Crystal record: Ti3PtGe4 (Pm)

This crystal was built from Ti3PtSi4 (Pm; itself made from TiSi by substitution) by replacing Si by Ge.

Method
The geometry is from PBEsol (VASP, 500 eV cutoff) under symmetry constraints. Values from the machine-learned potential PET-OMAD-S follow a separate relaxation.

Computing times, on virtual CPUs of a shared server
Method | k-points | One run
PBEsol (VASP) | 7×9×6 | 2.9 min on 4 CPUs
MS2 (VASP) | 7×9×6 | 5.2 min on 8 CPUs
PET-OMAD-S | n/a | under 1 s on 1 CPU
One run is the wall time to compute the 8-atom cell from scratch, at fixed geometry with those k-points, plus any analysis of its bands, orbitals and charges, which differs between methods.

The density of states is a broadened average over interpolated bands, and can be 20% or more from the value at the Fermi level itself.

Structure
Monoclinic, Pm (No. 6), with a = 5.264 Å, b = 3.752 Å, c = 6.508 Å, β = 99.3°
Ge 1b (0.834, 1/2, 0.588), 1a (0.086, 0, 0.382), 1a (0.360, 0, 0.918), 1b (0.717, 1/2, 0.107)
Ti 1b (0.356, 1/2, 0.639), 1a (0.581, 0, 0.351), 1a (0.854, 0, 0.869)
Pt 1b (0.213, 1/2, 0.144)

Properties
Method | Formation energy (eV/atom) | Volume per atom (Å³) | Bulk modulus (GPa) | Density of states at E_F (states/eV per atom)
PBEsol | −0.528 | 15.85 | n/a | 0.51
PET-OMAD-S | −0.544 | 15.80 | 126 | n/a

It has no band gap in PBEsol, and the states at the Fermi level are mainly Ti d.

Stability
At 0 K, PET-OMAD-S finds no imaginary vibration in a supercell of 64 atoms.